Computed properties of PbSi3CGe3 (Pmm2)

PbSi3CGe3 was modelled from SnSi3CGe3 (Pmm2; itself made from SiGe by substitution) by replacing Sn by Pb.

How was it computed?
The geometry is from PBEsol (VASP, 520 eV cutoff) under symmetry constraints. Values from the machine-learned potential PET-OMAD-S follow a separate relaxation.

Computing times, on virtual CPUs of a shared server
Method | k-points | One run
PBEsol (VASP) | 9×5×7 | 3 min on 2 CPUs
r2SCAN (VASP) | 9×5×7 | 4.6 min on 2 CPUs
PET-OMAD-S | n/a | under 1 s on 1 CPU
One run is the wall time to compute the 8-atom cell from scratch, at fixed geometry with those k-points, plus any analysis of its bands, orbitals and charges, which differs between methods.

The density of states is a broadened average over interpolated bands, and can be 20% or more from the value at the Fermi level itself. The orbitals' densities at the program's own Fermi level add up to more than the PBEsol density of states. Two such values in three are over 10% too low, and some by half. The formation energy's elemental references include diamond-cubic C.

Where are the atoms?
The crystal is orthorhombic, Pmm2 (No. 25), with a = 3.882 Å, b = 7.610 Å, c = 5.470 Å. Its sites are C 1d (1/2, 1/2, 0.310); Si 1a (0, 0, 0.978), 2h (1/2, 0.282, 0.479); Ge 1c (1/2, 0, 0.237), 2g (0, 0.248, 0.727); Pb 1b (0, 1/2, 0.064).

What is known of its stability?
At 0 K, PET-OMAD-S finds no imaginary vibration in a supercell of 32 atoms. In PBEsol it is unstable against its elements.

What does the calculation predict?
Property | Method and value
Formation energy (eV/atom) | PBEsol gives 0.289, PET-OMAD-S gives 0.286
Volume per atom (Å³) | PBEsol gives 20.20, PET-OMAD-S gives 20.24
Bulk modulus (GPa) | PET-OMAD-S gives 78
Density of states at E_F (states/eV per atom) | PBEsol gives 0.03

It has no band gap in PBEsol.